Relaxed structures: Mg2Pt9Ga

One point defect at a time was put into Mg2Pt9Ga: Mg vacancy; Pt vacancy (site 1 of 4); Pt vacancy (site 2 of 4). The perfect cell has 24 atoms. Its lattice was held, and the atoms relaxed.

Mg2Pt9Ga (P4/mmm), relaxed in r2SCAN (VASP):
{"group": "P4/mmm", "cell": {"a": 3.921, "c": 11.786}, "sites": [["Ga", "1a", 0, 0, 0], ["Mg", "2g", 0, 0, 0.3326], ["Pt", "1c", 0.5, 0.5, 0], ["Pt", "2e", 0, 0.5, 0.5], ["Pt", "2h", 0.5, 0.5, 0.3327], ["Pt", "4i", 0, 0.5, 0.165]]}

Mg2Pt9Ga (P4/mmm), relaxed in PBEsol (VASP):
{"group": "P4/mmm", "cell": {"a": 3.9, "c": 11.72}, "sites": [["Ga", "1a", 0, 0, 0], ["Mg", "2g", 0, 0, 0.3328], ["Pt", "1c", 0.5, 0.5, 0], ["Pt", "2e", 0, 0.5, 0.5], ["Pt", "2h", 0.5, 0.5, 0.3326], ["Pt", "4i", 0, 0.5, 0.1648]]}

A neutral Mg vacancy in Mg2Pt9Ga (P4/mmm), 24-atom cell, relaxed in r2SCAN (VASP):
{"group": "I4mm", "cell": {"a": 5.544, "c": 23.573}, "sites": [["Ga", "2a", 0, 0, 0], ["Ga", "2a", 0, 0, 0.5042], ["Mg", "2a", 0, 0, 0.3336], ["Mg", "2a", 0, 0, 0.6661], ["Mg", "2a", 0, 0, 0.8312], ["Pt", "4b", 0, 0.5, 0.0009], ["Pt", "4b", 0, 0.5, 0.1664], ["Pt", "4b", 0, 0.5, 0.3326], ["Pt", "8c", 0.2464, 0.2464, 0.2476], ["Pt", "8c", 0.2475, 0.2475, 0.0844], ["Pt", "8c", 0.2494, 0.2494, 0.4176]]}

A neutral Mg vacancy in Mg2Pt9Ga (P4/mmm), 24-atom cell, relaxed in PBEsol (VASP):
{"group": "I4mm", "cell": {"a": 5.516, "c": 23.44}, "sites": [["Ga", "2a", 0, 0, 0.0001], ["Ga", "2a", 0, 0, 0.504], ["Mg", "2a", 0, 0, 0.3335], ["Mg", "2a", 0, 0, 0.6661], ["Mg", "2a", 0, 0, 0.8311], ["Pt", "4b", 0, 0.5, 0.0009], ["Pt", "4b", 0, 0.5, 0.1663], ["Pt", "4b", 0, 0.5, 0.3326], ["Pt", "8c", 0.246, 0.246, 0.2474], ["Pt", "8c", 0.2471, 0.2471, 0.0846], ["Pt", "8c", 0.2494, 0.2494, 0.4177]]}

A neutral Pt vacancy (site 1 of 4) in Mg2Pt9Ga (P4/mmm), 24-atom cell, relaxed in r2SCAN (VASP):
{"group": "I4/mmm", "cell": {"a": 5.544, "c": 23.573}, "sites": [["Ga", "4c", 0, 0.5, 0], ["Mg", "8g", 0, 0.5, 0.1647], ["Pt", "2b", 0, 0, 0.5], ["Pt", "4e", 0, 0, 0.1643], ["Pt", "4e", 0, 0, 0.334], ["Pt", "8f", 0.25, 0.25, 0.25], ["Pt", "16m", 0.246, 0.246, 0.0791]]}

A neutral Pt vacancy (site 1 of 4) in Mg2Pt9Ga (P4/mmm), 24-atom cell, relaxed in PBEsol (VASP):
{"group": "I4/mmm", "cell": {"a": 5.516, "c": 23.44}, "sites": [["Ga", "4c", 0, 0.5, 0], ["Mg", "8g", 0, 0.5, 0.1648], ["Pt", "2b", 0, 0, 0.5], ["Pt", "4e", 0, 0, 0.1643], ["Pt", "4e", 0, 0, 0.3341], ["Pt", "8f", 0.25, 0.25, 0.25], ["Pt", "16m", 0.2462, 0.2462, 0.0793]]}

A neutral Pt vacancy (site 2 of 4) in Mg2Pt9Ga (P4/mmm), 24-atom cell, relaxed in r2SCAN (VASP):
{"group": "Fmmm", "cell": {"a": 7.841, "b": 7.841, "c": 23.573}, "sites": [["Ga", "8d", 0.25, 0, 0.25], ["Mg", "16n", 0.2367, 0, 0.0809], ["Pt", "4b", 0, 0, 0.5], ["Pt", "8c", 0, 0.25, 0.25], ["Pt", "8e", 0.25, 0.25, 0], ["Pt", "8i", 0, 0, 0.1657], ["Pt", "8i", 0, 0, 0.3301], ["Pt", "16j", 0.25, 0.25, 0.1664], ["Pt", "16m", 0, 0.2412, 0.4175]]}

A neutral Pt vacancy (site 2 of 4) in Mg2Pt9Ga (P4/mmm), 24-atom cell, relaxed in PBEsol (VASP):
{"group": "Fmmm", "cell": {"a": 7.801, "b": 7.801, "c": 23.44}, "sites": [["Ga", "8d", 0.25, 0, 0.25], ["Mg", "16n", 0.2355, 0, 0.0807], ["Pt", "4b", 0, 0, 0.5], ["Pt", "8c", 0, 0.25, 0.25], ["Pt", "8e", 0.25, 0.25, 0], ["Pt", "8i", 0, 0, 0.1661], ["Pt", "8i", 0, 0, 0.3304], ["Pt", "16j", 0.25, 0.25, 0.1666], ["Pt", "16m", 0, 0.2402, 0.4172]]}
